BaCuGa3 (I4mm)

BaCuGa3 was built from BaCuSn3 (I4mm) by replacing Sn by Ga.

The DFT code relaxed the cell in r2SCAN, with the DFT code's soft PAW datasets, plane waves to 500 eV, Gaussian smearing of 0.1 eV. A copy was also relaxed with PBEsol.

Computing times, on virtual CPUs of a shared AMD EPYC server
Method | k-points | One run
r2SCAN | 8×8×8 | 47 s on 1 CPU
PBEsol | 8×8×8 | 38 s on 1 CPU
r2SCAN+SOC | 8×8×8 | 2.3 min on 1 CPU
HSE06 | 7×7×7 | 71 s on 4 CPUs
One run is the wall time to compute the 5-atom cell from scratch, at fixed geometry with those k-points, plus any analysis of its bands, orbitals and charges, which differs between methods.

The plasma energy is the unscreened one, from the bands' slopes on the Fermi surface, which was sampled on a fine grid of its own, and not on the k-mesh. It is not the plasmon's energy, which is shifted by transitions between bands. Among metals that have been measured, Drude fits to optical data mostly come within 10% of such values for simple and noble metals. They are up to about 40% lower for transition metals and their compounds, and lower still for strongly correlated ones. The mean over directions is a root mean square. The resistivity is only the part that phonons cause in a perfect, ordered crystal, by the Boltzmann equation with harmonic phonons and no thermal expansion. In tests, half of 74 compounds measured 1.1 to 2 times r2SCAN's value, or 1.2 to 2.1 times PBEsol's, in part from their defects. A quarter measured more, carbides often several times as much, and a few about a third less than was computed. The mean over directions is the inverse of the mean conductivity, and is near a polycrystal's value.

Property | Method and value
Formation energy (eV/atom) | r2SCAN gives −0.389, PBEsol gives −0.382
Volume per atom (Å³) | r2SCAN gives 21.29, PBEsol gives 20.62
Resistivity from phonons at 300 K (mean over directions), in μΩ cm | r2SCAN gives 23.7, PBEsol gives 21.8
Drude plasma energy (mean over directions), in eV | r2SCAN gives 5.52, PBEsol gives 5.38

It has no band gap in r2SCAN. It has none in HSE06 either.

At 0 K, r2SCAN finds no imaginary vibration in a supercell of 135 atoms.

Tetragonal, I4mm (No. 107), with a = 4.419 Å, c = 10.905 Å
Cu 2a (0, 0, 0.6407)
Ga 2a (0, 0, 0.3981), 4b (0, 1/2, 0.2549)
Ba 2a (0, 0, 0.0101)